Relaxed structures: InGa3Al2P6

One point defect at a time was put into InGa3Al2P6: Ga-on-Al antisite; Al-on-Ga antisite (site 1 of 2); Ga interstitial. The perfect cell has 24 atoms. Its lattice was held, and the atoms relaxed.

InGa3Al2P6 (C222), relaxed in r2SCAN+D3(BJ):
{"group": "C222", "cell": {"a": 5.521, "b": 16.512, "c": 5.506}, "sites": [["Al", "4h", 0, 0.1695, 0.5], ["Ga", "2c", 0, 0.5, 0.5], ["Ga", "4g", 0, 0.3324, 0], ["In", "2a", 0, 0, 0], ["P", "4k", 0.25, 0.25, 0.755], ["P", "8l", 0.2384, 0.4121, 0.2632]]}

A neutral Ga-on-Al antisite in InGa3Al2P6 (C222), 24-atom cell, relaxed in r2SCAN:
24
Lattice="5.5448 0 5.5307 -5.5448 0 5.5307 2.7724 -8.2928 0" pbc="T T T"
P 1.326 -6.836 1.313
P 1.45 -1.458 1.311
Ga 0 -5.511 2.765
Ga 2.772 -2.783 2.764
In 0.002 -0.001 2.767
P 1.386 -4.146 4.121
P -1.326 -6.836 4.217
P 4.224 -6.836 4.222
P -1.453 -1.455 4.221
P 4.096 -1.46 4.219
Ga -0.005 -8.29 5.531
Ga 5.55 -8.292 5.53
Ga -2.772 -5.481 5.531
Al 2.772 -5.484 5.531
Al 0 -2.807 5.529
Al 5.545 -2.81 5.533
P 1.321 -6.835 6.84
P 1.452 -1.457 6.842
P -1.385 -4.146 6.94
P 4.158 -4.147 6.94
Ga 0 -5.514 8.296
Ga 2.773 -2.782 8.298
In -0.002 0 8.294
P 1.386 -4.146 9.652

A neutral Ga-on-Al antisite in InGa3Al2P6 (C222), 24-atom cell, relaxed in PBEsol:
24
Lattice="5.5325 0 5.516 -5.5325 0 5.516 2.7662 -8.2692 0" pbc="T T T"
P 1.325 -6.818 1.309
P 1.447 -1.452 1.308
Ga 0 -5.499 2.758
Ga 2.766 -2.773 2.755
In 0.002 -0.001 2.76
P 1.382 -4.134 4.106
P -1.325 -6.817 4.206
P 4.215 -6.818 4.21
P 4.086 -1.454 4.206
P -1.451 -1.449 4.21
Ga -0.006 -8.265 5.516
Ga 5.538 -8.268 5.516
Ga -2.766 -5.464 5.516
Al 2.766 -5.466 5.516
Al -0.001 -2.801 5.514
Al 5.533 -2.804 5.518
P 1.317 -6.818 6.822
P 1.45 -1.451 6.824
P -1.383 -4.136 6.923
P 4.149 -4.135 6.926
Ga 0 -5.5 8.274
Ga 2.766 -2.772 8.277
In -0.002 -0.001 8.272
P 1.384 -4.136 9.625

A neutral Ga-on-Al antisite in InGa3Al2P6 (C222), 24-atom cell, relaxed in r2SCAN+D3(BJ):
24
Lattice="5.5214 0 5.5064 -5.5214 0 5.5064 2.7607 -8.2561 0" pbc="T T T"
P 1.321 -6.805 1.307
P 1.444 -1.452 1.304
Ga 0 -5.488 2.753
Ga 2.76 -2.77 2.751
In 0.002 -0.001 2.755
P 1.38 -4.128 4.102
P -1.321 -6.805 4.199
P 4.207 -6.805 4.204
P 4.078 -1.454 4.201
P -1.447 -1.449 4.203
Ga -0.005 -8.253 5.507
Ga 5.526 -8.255 5.506
Ga -2.76 -5.456 5.506
Al 2.76 -5.458 5.506
Al 0 -2.796 5.505
Al 5.522 -2.799 5.508
P 1.315 -6.804 6.809
P 1.446 -1.451 6.811
P -1.379 -4.128 6.91
P 4.141 -4.128 6.911
Ga 0 -5.49 8.26
Ga 2.761 -2.769 8.262
In -0.002 0 8.258
P 1.38 -4.128 9.609

A neutral Al-on-Ga antisite (site 1 of 2) in InGa3Al2P6 (C222), 24-atom cell, relaxed in r2SCAN:
24
Lattice="5.5448 0 5.5307 -5.5448 0 5.5307 2.7724 -8.2928 0" pbc="T T T"
P 1.322 -6.835 1.31
P 1.451 -1.46 1.31
Ga 0 -5.509 2.763
Ga 2.772 -2.784 2.768
In 0 -0.002 2.765
P 1.388 -4.15 4.123
P -1.322 -6.832 4.221
P 4.223 -6.836 4.22
P -1.451 -1.461 4.221
P 4.094 -1.456 4.22
Al -2.775 -5.482 5.529
Al 2.775 -5.485 5.533
Al 0.002 -2.811 5.529
Al 5.543 -2.808 5.533
Al -2.772 0 5.531
Ga 2.772 0 5.531
P 1.321 -6.833 6.841
P 1.45 -1.457 6.841
P -1.386 -4.146 6.94
P 4.159 -4.146 6.937
In 2.773 -8.291 8.296
Ga 0 -5.509 8.299
Ga 2.773 -2.783 8.294
P 1.384 -4.143 9.654

A neutral Al-on-Ga antisite (site 1 of 2) in InGa3Al2P6 (C222), 24-atom cell, relaxed in PBEsol:
24
Lattice="5.5325 0 5.516 -5.5325 0 5.516 2.7662 -8.2692 0" pbc="T T T"
P 1.319 -6.818 1.307
P 1.447 -1.456 1.309
Ga 0 -5.496 2.755
Ga 2.766 -2.774 2.761
In 0 -0.001 2.758
P 1.386 -4.139 4.108
P -1.32 -6.812 4.208
P 4.214 -6.819 4.208
P -1.446 -1.457 4.208
P 4.084 -1.45 4.208
Al -2.769 -5.464 5.514
Al 2.769 -5.469 5.518
Al 0.003 -2.806 5.514
Al 5.53 -2.801 5.518
Al -2.766 0 5.516
Ga 2.766 0 5.516
P 1.319 -6.814 6.825
P 1.448 -1.451 6.823
P -1.383 -4.135 6.925
P 4.149 -4.135 6.922
In 2.767 -8.268 8.274
Ga 0 -5.495 8.277
Ga 2.766 -2.773 8.271
P 1.381 -4.13 9.624

A neutral Al-on-Ga antisite (site 1 of 2) in InGa3Al2P6 (C222), 24-atom cell, relaxed in r2SCAN+D3(BJ):
24
Lattice="5.5214 0 5.5064 -5.5214 0 5.5064 2.7607 -8.2561 0" pbc="T T T"
P 1.316 -6.805 1.304
P 1.445 -1.454 1.304
Ga 0 -5.486 2.751
Ga 2.76 -2.771 2.756
In 0 -0.002 2.753
P 1.383 -4.132 4.104
P -1.316 -6.801 4.203
P 4.206 -6.806 4.202
P -1.445 -1.455 4.203
P 4.077 -1.451 4.202
Al -2.763 -5.456 5.505
Al 2.763 -5.46 5.508
Al 0.002 -2.8 5.505
Al 5.519 -2.796 5.508
Al -2.761 0 5.507
Ga 2.761 0 5.506
P 1.316 -6.802 6.81
P 1.444 -1.452 6.81
P -1.38 -4.128 6.91
P 4.141 -4.128 6.908
In 2.761 -8.255 8.26
Ga 0 -5.485 8.262
Ga 2.761 -2.77 8.257
P 1.378 -4.124 9.61

A neutral Ga interstitial in InGa3Al2P6 (C222), 24-atom cell, relaxed in r2SCAN:
25
Lattice="5.5448 0 5.5307 -5.5448 0 5.5307 2.7724 -8.2928 0" pbc="T T T"
P 1.305 -6.709 1.255
P 1.468 -1.327 1.291
In 2.774 -8.037 2.762
Ga -0.016 -5.474 2.752
Ga -0.001 -2.66 2.783
Ga 2.857 -2.693 2.776
P -1.363 -6.694 4.217
P 4.287 -6.733 4.236
P 1.448 -4.126 4.176
P 4.115 -1.353 4.223
P -1.477 -1.297 4.255
Ga 5.563 -8.219 5.519
Ga -0.021 -8.077 5.536
Al 2.786 -5.506 5.54
Al -2.783 -5.343 5.517
Al 5.542 -2.704 5.491
Al 0.007 -2.714 5.565
P 1.434 -1.329 6.826
P 1.312 -6.718 6.878
P -1.374 -4.061 6.931
P 4.098 -4.078 6.88
In 2.766 -8.18 8.301
Ga 0.017 -5.386 8.309
Ga 2.689 -2.654 8.291
P 1.378 -4.026 9.66

A neutral Ga interstitial in InGa3Al2P6 (C222), 24-atom cell, relaxed in PBEsol:
25
Lattice="5.5325 0 5.516 -5.5325 0 5.516 2.7662 -8.2692 0" pbc="T T T"
P 1.299 -6.692 1.249
P 1.471 -1.315 1.281
Ga -0.018 -5.457 2.74
In 2.769 -8.011 2.753
Ga 2.841 -2.684 2.768
Ga -0.001 -2.643 2.775
P -1.364 -6.675 4.2
P 4.287 -6.718 4.223
P 1.446 -4.123 4.161
P 4.104 -1.354 4.211
P -1.476 -1.283 4.25
Ga 5.553 -8.202 5.505
Ga -0.022 -8.042 5.521
Al 2.78 -5.505 5.524
Al -2.778 -5.326 5.504
Al 0.007 -2.711 5.55
Al 5.531 -2.7 5.478
P 1.431 -1.324 6.809
P 1.307 -6.702 6.871
P -1.373 -4.051 6.918
P 4.083 -4.071 6.862
In 2.759 -8.163 8.282
Ga 0.017 -5.366 8.291
Ga 2.692 -2.639 8.27
P 1.381 -4.011 9.63

A neutral Ga interstitial in InGa3Al2P6 (C222), 24-atom cell, relaxed in r2SCAN+D3(BJ):
25
Lattice="5.5214 0 5.5064 -5.5214 0 5.5064 2.7607 -8.2561 0" pbc="T T T"
P 1.298 -6.678 1.247
P 1.464 -1.32 1.284
Ga -0.015 -5.449 2.739
In 2.761 -8 2.751
Ga 2.844 -2.682 2.762
Ga -0.002 -2.647 2.773
P -1.359 -6.662 4.197
P 4.273 -6.704 4.217
P 1.445 -4.111 4.158
P 4.097 -1.351 4.205
P -1.475 -1.287 4.241
Ga 5.541 -8.185 5.495
Ga -0.023 -8.035 5.512
Al 2.776 -5.487 5.515
Al -2.771 -5.318 5.493
Al 0.006 -2.704 5.537
Al 5.519 -2.694 5.468
P 1.428 -1.325 6.793
P 1.306 -6.688 6.85
P 4.078 -4.061 6.851
P -1.367 -4.043 6.901
In 2.755 -8.147 8.265
Ga 0.018 -5.361 8.274
Ga 2.679 -2.639 8.256
P 1.374 -4.006 9.618
